Computed properties of PbGe15 (P3m1)

PbGe15 was modelled from SnGe15 (P3m1; itself made from Ge by substitution) by replacing Sn by Pb.

Our DFT code relaxed the cell in r2SCAN, with our DFT code's soft PAW datasets, plane waves to 500 eV, Gaussian smearing of 0.1 eV. A copy was also relaxed with the machine-learned potential PET-OMat-S.

Computing times, on virtual CPUs of a shared Intel Xeon (Granite Rapids) server
Method | k-points | One run
r2SCAN (our DFT code) | 10×10×1 | 2.9 min on 2 CPUs
r2SCAN (VASP) | 10×10×1 | not given
rSCAN (VASP) | 10×10×1 | not given
PET-OMat-S | n/a | under 1 s on 1 CPU
One run is the wall time to compute the 16-atom cell from scratch, at fixed geometry with those k-points, plus any analysis of its bands, orbitals and charges, which differs between methods.

The density of states is a broadened average over interpolated bands, and can be 20% or more from the value at the Fermi level itself.

data_PbGe15
_symmetry_space_group_name_H-M 'P3m1'
_symmetry_Int_Tables_number 156
_cell_length_a 4.049
_cell_length_b 4.049
_cell_length_c 26.896
_cell_angle_alpha 90
_cell_angle_beta 90
_cell_angle_gamma 120
loop_
_atom_site_label
_atom_site_fract_x
_atom_site_fract_y
_atom_site_fract_z
Ge1 0.3333 0.6667 0.149
Ge2 0 0 0.1191
Ge3 0.3333 0.6667 0.2412
Ge4 0 0 0.2712
Ge5 0.3333 0.6667 0.3935
Ge6 0 0 0.3633
Ge7 0.3333 0.6667 0.4855
Ge8 0 0 0.5157
Ge9 0.3333 0.6667 0.6379
Ge10 0 0 0.6077
Ge11 0.3333 0.6667 0.73
Ge12 0 0 0.7602
Ge13 0.3333 0.6667 0.8824
Ge14 0 0 0.8522
Ge15 0.3333 0.6667 0.9734
Pb1 0 0 0.0178

Method | Formation energy (eV/atom) | Volume per atom (Å³) | Bulk modulus (GPa) | Density of states within 0.4 eV of E_F (states/eV per atom)
r2SCAN | 0.076 | 23.86 | n/a | 0.08
PET-OMat-S | 0.060 | 25.08 | 50 | n/a

It has no band gap in r2SCAN, and the states at the Fermi level are mainly Ge p and Ge s.

At 0 K, PET-OMat-S finds no imaginary vibration in a supercell of 64 atoms. In r2SCAN it is unstable against its elements.